Relaxed structures: PtPd6Au2

Films of PtPd6Au2 were cut with (001) or (100) faces. Each has the bulk's composition, and bare surfaces. Indices refer to the conventional cell of the ordered crystal (C2/m). The in-plane lattice was held at the bulk's, and all atoms relaxed.

PtPd6Au2 (C2/m), relaxed in r2SCAN+SOC:
{"group": "C2/m", "cell": {"a": 8.85, "b": 3.954, "c": 8.389, "beta": 108.45}, "sites": [["Au", "4i", 0.1673, 0.5, 0.5585], ["Pd", "4i", 0.0017, 0, 0.6708], ["Pd", "4i", 0.1627, 0.5, 0.2164], ["Pd", "4i", 0.1682, 0.5, 0.8919], ["Pt", "2a", 0, 0, 0]]}

The (001) surface of PtPd6Au2 (C2/m), 15.8 Å film, relaxed in r2SCAN:
18
Lattice="3.954 0 0 -1.977 4.4264 0 0 0 27.8616" pbc="T T F"
Au 0 4.397 6.539
Pd 0 1.726 7.315
Pd 1.977 3.457 8.199
Pd 1.977 0.868 9.117
Pt 0 2.654 9.94
Pd 0 0 10.813
Pd 1.977 1.786 11.667
Pd 0 3.542 12.565
Au 0 0.878 13.469
Au 1.977 2.649 14.392
Pd 0 4.411 15.297
Pd 0 1.741 16.194
Pd 1.977 3.527 17.049
Pt 1.977 0.873 17.922
Pd 0 2.659 18.744
Pd 0 0.07 19.662
Pd 1.977 1.801 20.547
Au 0 3.557 21.322

The (001) surface of PtPd6Au2 (C2/m), 15.8 Å film, relaxed in PBEsol:
18
Lattice="3.9243 0 0 -1.9622 4.3892 0 0 0 27.8616" pbc="T T F"
Au 0 4.356 6.606
Pd 0 1.705 7.383
Pd 1.962 3.43 8.245
Pd 1.962 0.861 9.161
Pt 0 2.63 9.979
Pd 1.962 4.387 10.84
Pd 1.962 1.769 11.695
Pd 0 3.512 12.577
Au 0 0.87 13.475
Au 1.962 2.628 14.387
Pd 0 4.374 15.285
Pd 0 1.729 16.167
Pd 1.962 3.499 17.021
Pt 1.962 0.868 17.882
Pd 0 2.637 18.701
Pd 0 0.068 19.616
Pd 1.962 1.793 20.478
Au 0 3.531 21.255

The (001) surface of PtPd6Au2 (C2/m), 15.8 Å film, relaxed in r2SCAN+SOC:
18
Lattice="3.9534 0 0 -1.9767 4.4248 0 0 0 27.8616" pbc="T T F"
Au 0 4.39 6.562
Pd 0 1.722 7.314
Pd 1.977 3.457 8.205
Pd 1.977 0.87 9.126
Pt 0 2.649 9.943
Pd 1.977 4.42 10.818
Pd 1.977 1.782 11.675
Pd 0 3.538 12.57
Au 0 0.877 13.471
Au 1.977 2.649 14.391
Pd 0 4.412 15.292
Pd 0 1.744 16.187
Pd 1.977 3.531 17.043
Pt 1.977 0.877 17.918
Pd 0 2.656 18.736
Pd 0 0.069 19.656
Pd 1.977 1.804 20.548
Au 0 3.561 21.3

The (100) surface of PtPd6Au2 (C2/m), 8.3 Å film, relaxed in r2SCAN+SOC:
18
Lattice="8.3891 0 0 0 3.9534 0 0 0 19.9656" pbc="T T F"
Au 5.617 0 6.488
Pd 0.048 0 6.58
Pd 2.783 0 6.619
Pd 4.19 1.977 7.818
Pd 7.023 1.977 7.814
Pt 1.408 1.977 7.854
Pd 0.044 0 9.28
Pd 2.787 0 9.303
Au 5.577 0 9.288
Pd 1.411 1.977 10.662
Pd 4.154 1.977 10.686
Au 7.009 1.977 10.678
Pd 0.007 0 12.147
Pt 2.789 0 12.111
Pd 5.564 0 12.151
Pd 1.414 1.977 13.346
Pd 4.149 1.977 13.385
Au 6.97 1.977 13.477
